Relaxed structures: MgPt7

In MgPt7, one Pt atom in 28 (next to 12 Pt) was replaced by Cu, Pd or Ag. All runs used one cell of 32 atoms, in which the atoms and the lattice relaxed.

MgPt7 (Fm-3m), relaxed in r2SCAN:
{"group": "Fm-3m", "cell": {"a": 7.868}, "sites": [["Mg", "4a", 0, 0, 0], ["Pt", "4b", 0, 0, 0.5], ["Pt", "24d", 0, 0.25, 0.25]]}

MgPt7 (Fm-3m), relaxed in PBEsol:
{"group": "Fm-3m", "cell": {"a": 7.827}, "sites": [["Mg", "4a", 0, 0, 0], ["Pt", "4b", 0, 0, 0.5], ["Pt", "24d", 0, 0.25, 0.25]]}

MgPt7 (Fm-3m), relaxed in HSE06:
{"group": "Fm-3m", "cell": {"a": 7.846}, "sites": [["Mg", "4a", 0, 0, 0], ["Pt", "4b", 0, 0, 0.5], ["Pt", "24d", 0, 0.25, 0.25]]}

Cu substituting for Pt (next to 12 Pt) in MgPt7 (Fm-3m), 1 in 28, relaxed in r2SCAN:
{"group": "Pm-3m", "cell": {"a": 7.851}, "sites": [["Cu", "1b", 0.5, 0.5, 0.5], ["Mg", "1a", 0, 0, 0], ["Mg", "3c", 0, 0.5, 0.5], ["Pt", "3d", 0, 0, 0.5], ["Pt", "12i", 0, 0.2513, 0.2513], ["Pt", "12j", 0.2526, 0.2526, 0.5]]}

Cu substituting for Pt (next to 12 Pt) in MgPt7 (Fm-3m), 1 in 28, relaxed in PBEsol:
{"group": "Pm-3m", "cell": {"a": 7.81}, "sites": [["Cu", "1b", 0.5, 0.5, 0.5], ["Mg", "1a", 0, 0, 0], ["Mg", "3c", 0, 0.5, 0.5], ["Pt", "3d", 0, 0, 0.5], ["Pt", "12i", 0, 0.2512, 0.2512], ["Pt", "12j", 0.2523, 0.2523, 0.5]]}

Cu substituting for Pt (next to 12 Pt) in MgPt7 (Fm-3m), 1 in 28, relaxed in HSE06:
{"group": "Pm-3m", "cell": {"a": 7.831}, "sites": [["Cu", "1b", 0.5, 0.5, 0.5], ["Mg", "1a", 0, 0, 0], ["Mg", "3c", 0, 0.5, 0.5], ["Pt", "3d", 0, 0, 0.5], ["Pt", "12i", 0, 0.2515, 0.2515], ["Pt", "12j", 0.2528, 0.2528, 0.5]]}

Pd substituting for Pt (next to 12 Pt) in MgPt7 (Fm-3m), 1 in 28, relaxed in r2SCAN:
{"group": "Pm-3m", "cell": {"a": 7.865}, "sites": [["Mg", "1a", 0, 0, 0], ["Mg", "3c", 0, 0.5, 0.5], ["Pd", "1b", 0.5, 0.5, 0.5], ["Pt", "3d", 0, 0, 0.5], ["Pt", "12i", 0, 0.2503, 0.2503], ["Pt", "12j", 0.25, 0.25, 0.5]]}

Pd substituting for Pt (next to 12 Pt) in MgPt7 (Fm-3m), 1 in 28, relaxed in PBEsol:
{"group": "Pm-3m", "cell": {"a": 7.824}, "sites": [["Mg", "1a", 0, 0, 0], ["Mg", "3c", 0, 0.5, 0.5], ["Pd", "1b", 0.5, 0.5, 0.5], ["Pt", "3d", 0, 0, 0.5], ["Pt", "12i", 0, 0.2503, 0.2503], ["Pt", "12j", 0.2501, 0.2501, 0.5]]}

Pd substituting for Pt (next to 12 Pt) in MgPt7 (Fm-3m), 1 in 28, relaxed in HSE06:
{"group": "Pm-3m", "cell": {"a": 7.844}, "sites": [["Mg", "1a", 0, 0, 0], ["Mg", "3c", 0, 0.5, 0.5], ["Pd", "1b", 0.5, 0.5, 0.5], ["Pt", "3d", 0, 0, 0.5], ["Pt", "12i", 0, 0.2504, 0.2504], ["Pt", "12j", 0.2501, 0.2501, 0.5]]}

Ag substituting for Pt (next to 12 Pt) in MgPt7 (Fm-3m), 1 in 28, relaxed in r2SCAN:
{"group": "Pm-3m", "cell": {"a": 7.878}, "sites": [["Ag", "1b", 0.5, 0.5, 0.5], ["Mg", "1a", 0, 0, 0], ["Mg", "3c", 0, 0.5, 0.5], ["Pt", "3d", 0, 0, 0.5], ["Pt", "12i", 0, 0.2503, 0.2503], ["Pt", "12j", 0.2487, 0.2487, 0.5]]}

Ag substituting for Pt (next to 12 Pt) in MgPt7 (Fm-3m), 1 in 28, relaxed in PBEsol:
{"group": "Pm-3m", "cell": {"a": 7.836}, "sites": [["Ag", "1b", 0.5, 0.5, 0.5], ["Mg", "1a", 0, 0, 0], ["Mg", "3c", 0, 0.5, 0.5], ["Pt", "3d", 0, 0, 0.5], ["Pt", "12i", 0, 0.2503, 0.2503], ["Pt", "12j", 0.2487, 0.2487, 0.5]]}

Ag substituting for Pt (next to 12 Pt) in MgPt7 (Fm-3m), 1 in 28, relaxed in HSE06:
{"group": "Pm-3m", "cell": {"a": 7.858}, "sites": [["Ag", "1b", 0.5, 0.5, 0.5], ["Mg", "1a", 0, 0, 0], ["Mg", "3c", 0, 0.5, 0.5], ["Pt", "3d", 0, 0, 0.5], ["Pt", "12i", 0, 0.2505, 0.2505], ["Pt", "12j", 0.2487, 0.2487, 0.5]]}
